Relaxed structures: Cu3PSe4

In Cu3PSe4, one Cu atom in 12 (site 1 of 2) was replaced by Zr, Rh or Re. All runs used one cell of 32 atoms, in which the atoms and the lattice relaxed.

Cu3PSe4 (Pmn21), relaxed in SOGGA (VASP):
{"group": "Pmn2_1", "cell": {"a": 7.587, "b": 6.591, "c": 6.308}, "sites": [["Cu", "2a", 0, 0.1532, 0.9996], ["Cu", "4b", 0.2455, 0.3228, 0.4861], ["P", "2a", 0, 0.8275, 0.497], ["Se", "2a", 0, 0.1481, 0.6236], ["Se", "2a", 0, 0.8203, 0.1367], ["Se", "4b", 0.2455, 0.6614, 0.6143]]}

Zr substituting for Cu (site 1 of 2) in Cu3PSe4 (Pmn21), 1 in 12, relaxed in r2SCAN (our DFT code):
32
Lattice="0 6.6733 6.6783 0 -6.5326 6.5294 7.7638 0.0704 6.6038" pbc="T T T"
Se 0 -0.831 2.29
P 0 1.223 3.304
Se 0 -5.378 5.61
Se 2.069 -2.147 5.576
Se 3.897 1.074 5.795
Se 0 0.929 6.394
Cu 1.924 -4.312 6.531
P 3.989 -1.055 6.597
Cu 0 5.567 6.58
Cu 2.009 2.147 6.859
Zr 0 -1.432 7.002
Se 1.867 -4.253 8.908
Se 3.909 -0.969 8.92
Se 5.897 2.35 8.983
Se 3.854 5.634 8.994
Se 1.935 2.369 9.256
Se 0 -0.901 9.577
Cu 5.909 -1.935 9.786
Cu 3.795 -5.402 9.905
Cu 2.057 -2.103 9.92
Cu 1.855 4.668 9.86
Cu 3.969 1.201 9.98
P 0 1.39 10.014
Cu 5.707 4.5 9.994
Se 5.695 -2.077 12.18
Se 1.964 -2.164 12.373
Se 3.866 1.144 12.399
Se 5.8 4.439 12.448
Cu 5.84 -4.242 13.135
P 3.775 -0.985 13.201
Cu 5.754 2.217 13.463
Se 5.829 2.439 15.86

Zr substituting for Cu (site 1 of 2) in Cu3PSe4 (Pmn21), 1 in 12, relaxed in PBEsol (our DFT code):
32
Lattice="0 6.5859 6.616 0 -6.3995 6.4209 7.7224 0.0932 6.5185" pbc="T T T"
Se 0 -0.795 2.286
P 0 1.238 3.335
Se 0 -5.255 5.542
Se 2.073 -2.054 5.481
Se 3.876 1.108 5.721
Se 0 0.696 6.312
Cu 1.91 -4.194 6.415
P 3.983 -1.044 6.501
Cu 0 5.484 6.532
Cu 1.916 2.032 6.735
Zr 0 -1.703 7.047
Se 1.856 -4.101 8.768
Se 3.877 -0.86 8.832
Se 5.866 2.392 8.866
Se 3.846 5.633 8.929
Se 1.946 2.404 9.083
Se 0 -0.809 9.505
Cu 5.854 -1.835 9.636
Cu 1.868 4.658 9.734
Cu 3.79 -5.207 9.766
Cu 2.037 -1.981 9.773
Cu 3.932 1.285 9.864
P 0 1.472 9.869
Cu 5.685 4.511 9.871
Se 5.649 -1.96 12
Se 1.904 -2.132 12.188
Se 3.846 1.202 12.239
Se 5.818 4.36 12.285
Cu 5.813 -4.101 12.933
P 3.74 -0.95 13.02
Cu 5.807 2.125 13.254
Se 5.776 2.497 15.601

Zr substituting for Cu (site 1 of 2) in Cu3PSe4 (Pmn21), 1 in 12, relaxed in SOGGA (VASP):
32
Lattice="0 6.5194 6.5318 0 -6.3298 6.334 7.7254 0.0948 6.4329" pbc="T T T"
Se 0 -0.711 2.334
P 0 1.299 3.408
Se 2.066 -2.021 5.431
Se 0 -5.165 5.463
Se 3.839 1.083 5.628
Se 0 0.501 6.146
Cu 1.964 -4.193 6.291
P 3.984 -1.061 6.405
Cu 0 5.455 6.502
Cu 1.818 1.926 6.616
Zr 0 -2.001 7.066
Se 1.835 -3.991 8.634
Se 3.884 -0.811 8.704
Se 5.891 2.434 8.733
Se 3.841 5.614 8.803
Se 1.932 2.42 8.924
Se 0 -0.759 9.358
Cu 5.854 -1.765 9.52
Cu 3.798 -5.09 9.605
Cu 1.871 4.659 9.619
Cu 2.045 -1.897 9.675
Cu 3.927 1.334 9.704
P 0 1.504 9.709
Cu 5.68 4.527 9.774
Se 5.659 -1.927 11.864
Se 1.873 -2.126 12.051
Se 3.886 1.178 12.061
Se 5.853 4.299 12.15
Cu 5.761 -4.098 12.724
P 3.741 -0.966 12.838
Cu 5.908 2.021 13.049
Se 5.793 2.515 15.357

Rh substituting for Cu (site 1 of 2) in Cu3PSe4 (Pmn21), 1 in 12, relaxed in r2SCAN (our DFT code):
32
Lattice="0 6.5964 6.4558 0 -6.5383 6.395 7.784 0.0291 6.4254" pbc="T T T"
Se 0 -0.974 2.414
P 0 1.124 3.225
Se 0 -5.316 5.536
Se 2.045 -2.094 5.582
Se 0 0.964 5.634
Se 3.921 1.04 5.697
Rh 0 -1.254 6.443
Cu 1.949 -4.3 6.477
P 3.97 -1.113 6.451
Cu 1.899 2.098 6.5
Cu 0 5.604 6.47
Se 3.868 -1.106 8.733
Se 3.916 5.461 8.763
Se 1.886 -4.328 8.877
Se 0 -0.915 8.924
Se 1.876 2.238 8.909
Se 5.898 2.239 8.907
Cu 5.825 -2.067 9.634
Cu 3.9 -5.477 9.686
Cu 1.92 -2.084 9.716
Cu 3.884 1.09 9.716
P 0 1.192 9.713
Cu 1.959 4.501 9.664
Cu 5.864 4.484 9.746
Se 5.739 -2.065 12.007
Se 1.924 -2.167 12.1
Se 3.863 1.069 12.122
Se 5.86 4.4 12.131
Cu 5.835 -4.271 12.902
P 3.814 -1.084 12.876
Cu 5.885 2.127 12.925
Se 5.908 2.267 15.334

Rh substituting for Cu (site 1 of 2) in Cu3PSe4 (Pmn21), 1 in 12, relaxed in PBEsol (our DFT code):
32
Lattice="0 6.5944 6.4066 0 -6.5349 6.3446 7.6812 0.0298 6.3756" pbc="T T T"
Se 0 -0.965 2.395
P 0 1.16 3.206
Se 0 -5.336 5.525
Se 1.943 -2.157 5.536
Se 0 1.026 5.623
Se 3.841 1.04 5.622
Cu 1.952 -4.354 6.414
P 3.871 -1.124 6.386
Cu 0 5.593 6.427
Rh 0 -1.174 6.453
Cu 1.892 2.115 6.461
Se 3.809 -1.086 8.685
Se 3.872 5.478 8.716
Se 1.895 -4.301 8.779
Se 0 -0.947 8.837
Se 1.877 2.261 8.838
Se 5.786 2.263 8.81
Cu 3.845 -5.465 9.589
Cu 5.749 -2.056 9.561
Cu 3.837 1.1 9.62
P 0 1.196 9.642
Cu 1.932 4.509 9.592
Cu 1.903 -2.092 9.654
Cu 5.778 4.472 9.685
Se 5.738 -2.128 11.912
Se 1.884 -2.183 12.009
Se 3.84 1.07 11.997
Se 5.797 4.382 12.04
Cu 5.73 -4.324 12.789
P 3.81 -1.094 12.761
Cu 5.789 2.145 12.836
Se 5.804 2.291 15.213

Rh substituting for Cu (site 1 of 2) in Cu3PSe4 (Pmn21), 1 in 12, relaxed in SOGGA (VASP):
32
Lattice="0 6.561 6.3857 0 -6.5055 6.3279 7.6487 0.0277 6.3568" pbc="T T T"
Se 0 -0.955 2.385
P 0 1.158 3.202
Se 0 -5.3 5.503
Se 1.942 -2.147 5.516
Se 0 1.008 5.593
Se 3.83 1.028 5.602
Cu 1.944 -4.331 6.405
Rh 0 -1.183 6.437
P 3.856 -1.126 6.364
Cu 1.885 2.091 6.442
Cu 0 5.577 6.405
Se 3.79 -1.086 8.651
Se 3.859 5.447 8.68
Se 1.886 -4.279 8.761
Se 0 -0.944 8.813
Se 1.867 2.25 8.809
Se 5.762 2.254 8.79
Cu 5.726 -2.042 9.532
Cu 3.83 -5.444 9.56
Cu 1.896 -2.078 9.637
Cu 3.818 1.09 9.589
P 0 1.188 9.61
Cu 1.923 4.491 9.561
Cu 5.753 4.455 9.665
Se 5.706 -2.119 11.873
Se 1.874 -2.181 11.983
Se 3.819 1.056 11.959
Se 5.774 4.352 12.012
P 3.793 -1.098 12.72
Cu 5.704 -4.303 12.761
Cu 5.764 2.118 12.799
Se 5.781 2.278 15.165

Rh substituting for Cu (site 1 of 2) in Cu3PSe4 (Pmn21), 1 in 12, relaxed in HSE06 (our DFT code):
32
Lattice="0 6.6139 6.4841 0 -6.5545 6.4218 7.8478 0.0297 6.453" pbc="T T T"
Se 0 -0.953 2.416
P 0 1.108 3.236
Se 0 -5.29 5.508
Se 2.137 -2.045 5.625
Se 0 0.913 5.567
Se 3.98 1.026 5.742
Rh 0 -1.305 6.382
Cu 1.945 -4.287 6.53
P 4.013 -1.087 6.484
Cu 1.914 2.068 6.531
Cu 0 5.655 6.473
Se 3.908 -1.151 8.724
Se 3.94 5.433 8.755
Se 1.849 -4.356 8.963
Se 0 -0.868 8.97
Se 1.851 2.224 8.962
Se 5.999 2.229 8.994
Cu 3.938 -5.543 9.727
Cu 5.892 -2.066 9.674
P 0 1.207 9.742
Cu 1.955 4.519 9.705
Cu 1.919 -2.058 9.77
Cu 3.91 1.042 9.759
Cu 5.928 4.527 9.802
Se 5.711 -2.016 12.078
Se 2.006 -2.145 12.184
Se 3.868 1.056 12.195
Se 5.842 4.439 12.215
P 3.834 -1.057 12.937
Cu 5.902 -4.257 12.982
Cu 5.934 2.098 12.984
Se 5.997 2.254 15.415

Re substituting for Cu (site 1 of 2) in Cu3PSe4 (Pmn21), 1 in 12, relaxed in r2SCAN (our DFT code):
32
Lattice="0 6.9235 6.6082 0 -6.7381 6.4152 7.6227 0.0927 6.5117" pbc="T T T"
Se 0 -0.83 2.2
P 0 1.183 3.267
Se 0 -5.484 5.45
Se 1.805 -2.208 5.601
Se 3.807 1.121 5.715
Cu 1.917 -4.475 6.438
Cu 0 5.903 6.374
P 3.855 -1.013 6.544
Se 0 1.186 6.499
Re 0 -1.092 6.639
Cu 2.115 2.364 6.856
Se 1.903 -4.53 8.798
Se 0 -1.675 8.813
Se 3.783 -0.955 8.845
Se 5.72 2.3 8.894
Se 3.839 5.876 8.941
Se 5.751 -4.181 9.128
Se 1.872 2.65 9.224
Cu 3.872 -5.574 9.719
Cu 5.81 -1.877 9.736
Cu 2.132 -2.388 9.813
Cu 3.751 1.257 9.816
P 0 1.38 9.753
Cu 1.812 4.954 9.832
Cu 5.491 4.443 9.909
Se 5.818 -2.116 12.113
Se 1.965 -2.124 12.202
Se 3.816 1.214 12.227
Se 5.658 4.706 12.299
Cu 5.706 -4.382 12.95
P 3.767 -0.921 13.056
Cu 5.507 2.457 13.368

Re substituting for Cu (site 1 of 2) in Cu3PSe4 (Pmn21), 1 in 12, relaxed in PBEsol (our DFT code):
32
Lattice="0 6.852 6.5043 0 -6.6862 6.3328 7.5848 0.0829 6.4186" pbc="T T T"
Se 0 -0.839 2.171
P 0 1.153 3.287
Se 0 -5.468 5.315
Se 1.804 -2.242 5.53
Se 3.782 1.117 5.62
Cu 1.888 -4.501 6.338
Cu 0 5.851 6.272
P 3.832 -1.031 6.443
Re 0 -1.099 6.516
Se 0 1.193 6.581
Cu 2.128 2.367 6.743
Se 1.87 -4.496 8.683
Se 0 -1.556 8.726
Se 3.761 -0.962 8.755
Se 5.715 2.273 8.769
Se 3.824 5.807 8.84
Se 5.681 -4.143 9.002
Se 1.904 2.626 9.087
P 0 1.343 9.477
Cu 3.826 -5.53 9.572
Cu 5.78 -1.861 9.605
Cu 2.098 -2.367 9.67
Cu 3.759 1.239 9.658
Cu 1.805 4.908 9.691
Cu 5.486 4.402 9.755
Se 5.781 -2.16 11.948
Se 1.921 -2.133 12.025
Se 3.803 1.2 12.039
Se 5.664 4.636 12.111
Cu 5.697 -4.418 12.756
P 3.753 -0.948 12.862
Cu 5.457 2.45 13.161

Re substituting for Cu (site 1 of 2) in Cu3PSe4 (Pmn21), 1 in 12, relaxed in SOGGA (VASP):
32
Lattice="0 6.8336 6.473 0 -6.6635 6.2975 7.5391 0.085 6.3853" pbc="T T T"
Se 0 -0.828 2.158
P 0 1.143 3.295
Se 0 -5.454 5.248
Se 1.801 -2.255 5.515
Se 3.752 1.094 5.572
Cu 0 5.848 6.24
Cu 1.877 -4.517 6.297
P 3.801 -1.038 6.402
Re 0 -1.085 6.48
Se 0 1.211 6.626
Cu 2.147 2.367 6.717
Se 1.84 -4.477 8.637
Se 0 -1.467 8.708
Se 3.733 -0.962 8.698
Se 5.699 2.272 8.724
Se 3.806 5.787 8.786
Se 5.634 -4.113 8.961
Se 1.905 2.636 9.049
P 0 1.351 9.373
Cu 3.793 -5.514 9.496
Cu 2.074 -2.356 9.617
Cu 5.747 -1.836 9.571
Cu 3.746 1.234 9.584
Cu 5.465 4.393 9.705
Cu 1.793 4.912 9.659
Se 5.738 -2.17 11.9
Se 1.912 -2.126 11.966
Se 3.787 1.18 11.958
Se 5.627 4.623 12.054
Cu 5.662 -4.432 12.682
P 3.738 -0.953 12.787
Cu 5.392 2.452 13.103

Re substituting for Cu (site 1 of 2) in Cu3PSe4 (Pmn21), 1 in 12, relaxed in r2SCAN+D3(BJ) (our DFT code):
32
Lattice="0 6.8836 6.5704 0 -6.6938 6.3728 7.5547 0.0949 6.4716" pbc="T T T"
Se 0 -0.826 2.182
P 0 1.173 3.259
Se 0 -5.449 5.409
Se 1.8 -2.197 5.57
Se 3.765 1.11 5.667
Cu 0 5.87 6.336
Cu 1.911 -4.452 6.392
P 3.816 -1.011 6.499
Se 0 1.201 6.466
Re 0 -1.072 6.603
Cu 2.108 2.361 6.818
Se 1.886 -4.501 8.739
Se 0 -1.647 8.774
Se 3.737 -0.945 8.787
Se 5.669 2.288 8.838
Se 3.818 5.844 8.886
Se 5.694 -4.141 9.071
Se 1.861 2.648 9.17
Cu 3.84 -5.538 9.65
Cu 5.751 -1.849 9.684
Cu 3.715 1.251 9.748
P 0 1.372 9.681
Cu 2.113 -2.378 9.759
Cu 1.804 4.939 9.783
Cu 5.442 4.41 9.858
Se 5.755 -2.102 12.041
Se 1.944 -2.115 12.126
Se 3.79 1.205 12.139
Se 5.611 4.674 12.225
Cu 5.644 -4.357 12.864
P 3.739 -0.916 12.971
Cu 5.447 2.456 13.289

Re substituting for Cu (site 1 of 2) in Cu3PSe4 (Pmn21), 1 in 12, relaxed in HSE06 (our DFT code):
32
Lattice="0 6.9804 6.6438 0 -6.8338 6.4919 7.5901 0.0733 6.5679" pbc="T T T"
Se 0 -0.77 2.24
P 0 1.236 3.281
Se 0 -5.527 5.478
Se 1.827 -2.212 5.693
Se 3.757 1.027 5.739
Cu 0 6.015 6.429
Cu 1.937 -4.569 6.495
Se 0 1.122 6.545
P 3.784 -1.065 6.583
Re 0 -1.117 6.756
Cu 2.166 2.354 6.97
Se 3.739 -0.995 8.839
Se 1.869 -4.598 8.874
Se 0 -1.751 8.878
Se 5.721 2.309 8.95
Se 5.753 -4.24 9.253
Se 1.837 2.667 9.329
Cu 3.854 -5.669 9.771
Cu 5.792 -1.898 9.812
Cu 3.736 1.238 9.847
P 0 1.387 9.838
Cu 2.202 -2.491 9.943
Cu 1.798 5.009 9.888
Cu 5.388 4.417 10.019
Se 2.036 -2.173 12.35
Se 5.763 -2.139 12.261
Se 3.834 1.1 12.306
Se 5.554 4.734 12.426
Cu 5.653 -4.496 13.063
P 3.806 -0.992 13.151
Cu 5.424 2.428 13.538
Se 3.851 -0.922 15.407
